Relaxed structures: KBe2BO3F2

One point defect at a time was put into KBe2BO3F2: Be vacancy; F vacancy. The perfect cell has 36 atoms. Its lattice was held, and the atoms relaxed.

A neutral Be vacancy in KBe2BO3F2 (R32), 36-atom cell, relaxed in PBEsol (VASP):
35
Lattice="-4.4322 2.5589 6.2674 4.4322 2.5589 6.2674 0 5.1178 -6.2674" pbc="T T T"
B 2.19 6.311 -2.957
B -2.239 6.397 -2.989
Be -0.031 5.133 -2.734
F -0.03 5.215 -1.184
K 2.111 4.045 -0.134
K -0.017 7.618 -0.108
K -1.998 3.874 -0.022
F 0.154 2.525 0.884
F -2.151 6.361 0.92
F 2.181 6.524 1.008
Be 0.003 2.477 2.413
Be -2.193 6.392 2.457
Be 2.145 6.443 2.54
O -0.889 1.207 2.888
O -0.705 3.886 2.913
B -4.382 5.146 3.01
O -3.05 5.057 2.996
B -0.031 5.083 2.987
O 1.349 5.07 2.98
O -2.957 7.711 2.974
O 3.717 6.249 3.104
O -0.696 6.279 3.064
O 1.471 2.394 3.173
O 1.494 7.747 3.247
Be 2.073 3.778 3.629
O -2.787 2.426 3.683
Be -2.12 3.827 3.75
O -0.993 8.825 3.758
Be -0.022 7.584 3.893
F 2.306 3.969 5.113
F -1.848 4.248 5.212
F 0.127 7.203 5.396
F -0.368 5.707 8.111
O -0.74 6.482 9.274
K 0.065 5.048 12.253
